Crystal record: BaPbSn2F8 (Imm2)

This crystal was built from CaGeF4 (Amm2) by replacing Ca by Ba, then replacing Ge by Sn, then replacing 50% of the Ba by Pb in an ordered pattern.

Structure relaxed by PBEsol in our DFT code. Relaxed separately: the hybrid HSE06 (our DFT code) and the machine-learned potential SevenNet-0.

Computing times, on virtual CPUs of a shared AMD EPYC server
Method | k-points | One run
PBEsol (our DFT code) | 5×5×5 | 56 s on 1 CPU
r2SCAN (our DFT code) | 5×5×5 | 45 s on 1 CPU
HLE17 (VASP) | 5×5×5 | not given
DD-r2SCANH (VASP) | 3×3×3 | not given
HSE06 (our DFT code) | 3×3×3 | 94 s on 1 CPU
SevenNet-0 | n/a | under 1 s on 1 CPU
One run is the wall time to compute the 12-atom cell from scratch, at fixed geometry with those k-points, plus any analysis of its bands, orbitals and charges, which differs between methods. One run of DD-r2SCANH (VASP) leaves out the run for its permittivity. Semilocal runs correct the energies, forces and stresses of HSE06 (our DFT code) for a coarse k-mesh, and a single run's time leaves them out.

Spin-orbit coupling is left out of the properties listed below, though the crystal holds Pb. The HSE06 k-mesh is coarse, which can put its gap about 0.05 eV off.

Orthorhombic, Imm2 (No. 44), with a = 6.082 Å, b = 11.602 Å, c = 6.082 Å
F 8e (0.279, 0.3747, 0.245), 8e (0.275, 0.1290, 0.229)
Pb 2a (0, 0, 0.998)
Ba 2b (0, 1/2, 0.008)
Sn 4d (0, 0.2508, 0.549)

Ba has 8 F at 2.65 to 2.66 Å; Sn has 8 F at 2.24 to 2.93 Å; Pb has 8 F at 2.51 to 2.65 Å.

Band gap (eV): PBEsol gives 3.45, HSE06 gives 4.64
Formation energy (eV/atom): PBEsol gives −2.661, HSE06 gives −2.715, SevenNet-0 gives −2.666
Volume per atom (Å³): PBEsol gives 17.88, HSE06 gives 18.88, SevenNet-0 gives 19.08
Mean static permittivity: PBEsol gives 19.5
Bulk modulus (GPa): PBEsol gives 43, SevenNet-0 gives 37
Harmonic-mean electron mass (m_e): PBEsol gives 1.231

In PBEsol the gap is indirect; the valence edge is mainly Sn s and F p; the conduction edge is mainly Sn p and Pb p. Local-orbital PBEsol in the program SIESTA disagrees on the harmonic-mean electron mass, giving 2.442 m_e. The hybrid DD-r2SCANH in the program VASP disagrees on the band gap, giving 6.03 eV.

At 0 K, PBEsol finds no imaginary vibration at the zone centre, though HSE06 finds it unstable against strain.